Relaxed structures: Fe6CoPt

Biaxial strain was applied to Fe6CoPt in the (001) plane. Positive strain is tensile. The atoms and the rest of the lattice relaxed, so that the only stress is the imposed one.

Fe6CoPt (P4/mmm), -0.5% biaxial strain in the (001) plane, spin-polarized, relaxed in PBEsol (VASP):
{"group": "P4/mmm", "cell": {"a": 4.022, "c": 5.804}, "sites": [["Co", "1b", 0, 0, 0.5], ["Fe", "1c", 0.5, 0.5, 0], ["Fe", "1d", 0.5, 0.5, 0.5], ["Fe", "4i", 0, 0.5, 0.2639], ["Pt", "1a", 0, 0, 0]]}

Fe6CoPt (P4/mmm), +0.5% biaxial strain in the (001) plane, spin-polarized, relaxed in PBEsol (VASP):
{"group": "P4/mmm", "cell": {"a": 4.063, "c": 5.727}, "sites": [["Co", "1b", 0, 0, 0.5], ["Fe", "1c", 0.5, 0.5, 0], ["Fe", "1d", 0.5, 0.5, 0.5], ["Fe", "4i", 0, 0.5, 0.2633], ["Pt", "1a", 0, 0, 0]]}

Fe6CoPt (P4/mmm), +1% biaxial strain in the (001) plane, other dimensions held, spin-polarized, relaxed in PBEsol (VASP):
{"group": "P4/mmm", "cell": {"a": 4.083, "c": 5.765}, "sites": [["Co", "1b", 0, 0, 0.5], ["Fe", "1c", 0.5, 0.5, 0], ["Fe", "1d", 0.5, 0.5, 0.5], ["Fe", "4i", 0, 0.5, 0.2632], ["Pt", "1a", 0, 0, 0]]}
